Computed properties of Ru2Ni4Al3Ge3 (I4/mmm)

This crystal was derived from RuNi2Al3 (P4/mmm) by replacing 50% of the Al by Ge in an ordered pattern.

How was it computed?
r2SCAN: meta-GGA DFT, gave the structure
HSE06: hybrid DFT, relaxed for itself
PBEsol: plane-wave DFT, relaxed for itself

Computing times, on virtual CPUs of a shared AMD EPYC server
Method | k-points | One run
r2SCAN | 8×8×8 | 1.9 min on 1 CPU
PBEsol | 8×8×8 | 57 s on 1 CPU
r2SCAN (second run) | 8×8×8 | 55 s on 1 CPU
HSE06 | 8×8×8 | 2 min on 16 CPUs
One run is the wall time to compute the 12-atom cell from scratch, at fixed geometry with those k-points, plus any analysis of its bands, orbitals and charges, which differs between methods.

The properties listed below are for a state with no moment on Ni. HSE06 tends to make a metal's bands too wide and its moments too large, so a GGA is often nearer to measurement. The density of states is a broadened average over interpolated bands, and can be 20% or more from the value at the Fermi level itself.

What does the calculation predict?
Formation energy (eV/atom): r2SCAN gives −0.397, HSE06 gives −0.527, PBEsol gives −0.445
Volume per atom (Å³): r2SCAN gives 12.42, HSE06 gives 12.33, PBEsol gives 12.40
Bulk modulus (GPa): HSE06 gives 190, PBEsol gives 184
Density of states within 0.4 eV of E_F (states/eV per atom): r2SCAN gives 0.40, HSE06 gives 0.26, PBEsol gives 0.43
Shear modulus (GPa): HSE06 gives 73, PBEsol gives 57
Debye temperature from elasticity (K): HSE06 gives 428, PBEsol gives 381

It has no band gap in r2SCAN. It has none in HSE06 either.

What is known of its stability?
At 0 K, r2SCAN finds no imaginary vibration at the zone centre, though the machine-learned potential SevenNet-0 finds it unstable, with imaginary vibration at the zone centre (down to 91i cm⁻¹).

Where are the atoms?
The crystal is tetragonal (I4/mmm). Its primitive cell in POSCAR format:
Ru2Ni4Al3Ge3
1.0
-2.9588 2.9588 0
-2.9588 -2.9588 0
2.9588 0 8.5138
Ge Al Ni Ru
3 3 4 2
Direct
0.25 0.75 0.5
0.5861 0.0861 0.1722
0.9139 0.4139 0.8278
0.75 0.25 0.5
0.0872 0.5872 0.1743
0.4128 0.9128 0.8257
0.1691 0.1691 0.3382
0.6691 0.6691 0.3382
0.3309 0.3309 0.6618
0.8309 0.8309 0.6618
0 0 0
0.5 0.5 0